Relaxed structures: Si4C3Sn

Films of Si4C3Sn with (11-20) faces were cut to different thicknesses. Each has the bulk's composition, and bare surfaces. Indices refer to the conventional cell of the ordered crystal (R3m). The in-plane lattice was held at the bulk's, and all atoms relaxed.

Si4C3Sn (R3m), relaxed in PBEsol (VASP):
{"group": "R3m", "cell": {"a": 3.324, "c": 34.275}, "sites": [["C", "3a", 0, 0, 0.3748], ["C", "3a", 0, 0, 0.619], ["C", "3a", 0, 0, 0.8808], ["Si", "3a", 0, 0, 0.1294], ["Si", "3a", 0, 0, 0.198], ["Si", "3a", 0, 0, 0.4286], ["Si", "3a", 0, 0, 0.9363], ["Sn", "3a", 0, 0, 0.683]]}

The (11-20) surface of Si4C3Sn (R3m), 5.0 Å film, relaxed in r2SCAN (VASP):
24
Lattice="11.5185 -0.0375 0 -0.9583 5.7307 0 0 0 16.3171" pbc="T T F"
Si 3.792 3.298 5.936
Sn 0.505 1.212 6.376
Si 2.465 5.122 6.496
C 0.691 5.153 6.476
C 7.053 2.195 6.629
Si 8.796 2.351 6.889
Si 5.913 3.587 6.926
C 9.926 0.956 7.352
Si 4.282 0.838 8.159
Si 6.631 1.095 8.159
C 1.192 2.281 8.159
Si 2.957 2.796 8.159
C 9.309 3.658 8.159
Sn -0.036 4.048 8.159
C 6.455 5.003 8.159
Si 8.297 5.179 8.159
C 9.926 0.956 8.965
Si 8.796 2.351 9.428
Si 5.913 3.587 9.391
C 7.053 2.195 9.689
Si 2.465 5.122 9.821
C 0.691 5.153 9.842
Sn 0.505 1.212 9.941
Si 3.792 3.298 10.381

The (11-20) surface of Si4C3Sn (R3m), 5.0 Å film, relaxed in PBEsol (VASP):
24
Lattice="11.5851 -0.0087 0 -0.9497 5.6793 0 0 0 16.3171" pbc="T T F"
Si 3.818 3.228 5.929
Sn 0.51 1.204 6.382
C 0.715 5.102 6.478
Si 2.5 5.075 6.523
C 7.107 2.195 6.618
Si 8.858 2.355 6.885
Si 5.947 3.572 6.921
C 10.007 0.974 7.362
Si 4.317 0.888 8.159
Si 6.683 1.118 8.159
C 1.194 2.264 8.159
Si 2.948 2.828 8.159
C 9.371 3.652 8.159
Sn -0.046 4.02 8.159
C 6.492 4.982 8.159
Si 8.342 5.152 8.159
C 10.007 0.974 8.955
Si 8.858 2.355 9.432
Si 5.947 3.572 9.396
C 7.107 2.195 9.699
C 0.715 5.102 9.84
Si 2.5 5.075 9.794
Sn 0.51 1.204 9.935
Si 3.818 3.228 10.388

The (11-20) surface of Si4C3Sn (R3m), 6.6 Å film, relaxed in r2SCAN (VASP):
32
Lattice="11.5185 -0.0375 0 -0.9583 5.7307 0 0 0 17.9756" pbc="T T F"
Si 3.857 3.351 5.765
C 0.658 4.992 6.253
Si 2.468 5.083 6.411
Sn 0.407 0.997 6.461
C 9.837 0.864 6.807
C 7.042 2.259 6.846
Si 5.956 3.703 6.946
Si 8.823 2.334 7.025
Si 2.968 2.682 7.91
C 1.16 2.245 8.05
Si 4.232 0.747 8.079
Si 6.557 1.042 8.136
Sn 0.006 4.041 8.082
C 6.519 5.035 8.129
Si 8.414 5.379 8.1
C 9.339 3.676 8.177
C 9.818 0.81 9.799
C 6.998 2.17 9.847
Si 6.078 3.907 9.84
Sn 0.485 1.176 9.893
Si 8.893 2.514 9.876
Si 3.753 3.613 9.896
C 0.68 5.11 9.926
Si 2.489 5.548 10.066
Si 6.435 0.837 11.03
Si 8.344 5.199 10.951
C 6.563 5.125 11.13
C 9.357 3.73 11.168
Sn -0.072 3.862 11.515
Si 2.948 2.218 11.565
C 1.137 2.126 11.723
Si 4.336 0.485 12.211

The (11-20) surface of Si4C3Sn (R3m), 6.6 Å film, relaxed in PBEsol (VASP):
32
Lattice="11.5851 -0.0087 0 -0.9497 5.6793 0 0 0 17.9756" pbc="T T F"
Si 3.894 3.282 5.768
C 0.684 4.95 6.285
Sn 0.414 1.001 6.448
Si 2.5 5.028 6.429
C 9.909 0.871 6.793
C 7.094 2.253 6.83
Si 8.881 2.332 7.026
Si 5.981 3.677 6.972
Si 2.959 2.706 7.925
Si 4.273 0.781 8.078
C 1.161 2.221 8.058
Sn -0.007 4.005 8.093
C 6.577 5.014 8.141
Si 8.48 5.361 8.112
Si 6.617 1.063 8.157
C 9.399 3.663 8.196
C 9.873 0.824 9.779
C 7.052 2.175 9.835
Si 6.142 3.903 9.819
Sn 0.468 1.165 9.882
Si 8.955 2.521 9.863
Si 3.798 3.62 9.898
C 0.686 5.061 9.918
Si 2.484 5.545 10.05
Si 8.406 5.171 10.95
Si 6.456 0.837 11.004
C 6.619 5.093 11.146
C 9.434 3.711 11.183
Si 2.975 2.189 11.547
Sn -0.061 3.84 11.528
C 1.159 2.111 11.691
Si 4.369 0.443 12.207

The (11-20) surface of Si4C3Sn (R3m), 8.3 Å film, relaxed in r2SCAN (VASP):
40
Lattice="11.5185 -0.0375 0 -0.9583 5.7307 0 0 0 19.6342" pbc="T T F"
Si 3.916 3.301 5.79
Sn 0.382 1.161 6.126
Si 2.432 5.005 6.358
C 0.675 5.113 6.354
C 7.039 2.252 6.845
C 9.864 0.868 6.919
Si 5.969 3.689 6.999
Si 8.807 2.301 7.067
Si 2.916 2.606 7.871
Si 4.262 0.724 7.966
C 1.12 2.188 8.005
Sn -0.017 4.005 8.018
Si 6.587 1.071 8.207
C 9.331 3.652 8.244
C 6.525 5.033 8.233
Si 8.429 5.388 8.208
C 9.79 0.717 9.817
Sn 0.486 1.159 9.817
C 7.015 2.102 9.817
Si 8.919 2.497 9.817
Si 3.777 3.531 9.817
Si 6.118 3.912 9.817
C 0.613 5.046 9.817
Si 2.413 5.399 9.817
Si 6.587 1.071 11.427
C 9.331 3.652 11.39
C 6.525 5.033 11.401
Si 8.429 5.388 11.426
C 1.12 2.188 11.629
Sn -0.017 4.005 11.616
Si 4.262 0.724 11.668
Si 2.916 2.606 11.763
Si 8.807 2.301 12.567
Si 5.969 3.689 12.635
C 9.864 0.868 12.715
C 7.039 2.252 12.789
Si 2.432 5.005 13.276
C 0.675 5.113 13.28
Sn 0.382 1.161 13.508
Si 3.916 3.301 13.844

The (11-20) surface of Si4C3Sn (R3m), 8.3 Å film, relaxed in PBEsol (VASP):
40
Lattice="11.5851 -0.0087 0 -0.9497 5.6793 0 0 0 19.6342" pbc="T T F"
Si 3.952 3.213 5.802
Sn 0.4 1.141 6.155
Si 2.474 4.936 6.398
C 0.705 5.057 6.367
C 7.094 2.25 6.83
C 9.94 0.88 6.899
Si 5.985 3.657 7.042
Si 8.868 2.305 7.068
Si 2.896 2.628 7.895
Si 4.298 0.767 7.965
C 1.111 2.164 8.02
Sn -0.029 3.974 8.025
Si 6.645 1.094 8.215
C 6.579 5.02 8.24
Si 8.49 5.37 8.209
C 9.392 3.651 8.253
C 9.845 0.739 9.817
Sn 0.466 1.145 9.817
C 7.074 2.118 9.817
Si 8.979 2.505 9.817
Si 3.834 3.517 9.817
Si 6.184 3.903 9.817
C 0.63 5.001 9.817
Si 2.431 5.378 9.817
Si 6.645 1.094 11.419
C 9.392 3.651 11.381
C 6.579 5.02 11.394
Si 8.49 5.37 11.426
C 1.111 2.164 11.614
Sn -0.029 3.974 11.609
Si 4.298 0.767 11.669
Si 2.896 2.628 11.74
Si 8.868 2.305 12.566
Si 5.985 3.657 12.592
C 9.94 0.88 12.735
C 7.094 2.25 12.804
Si 2.474 4.936 13.236
C 0.705 5.057 13.268
Sn 0.4 1.141 13.48
Si 3.952 3.213 13.832
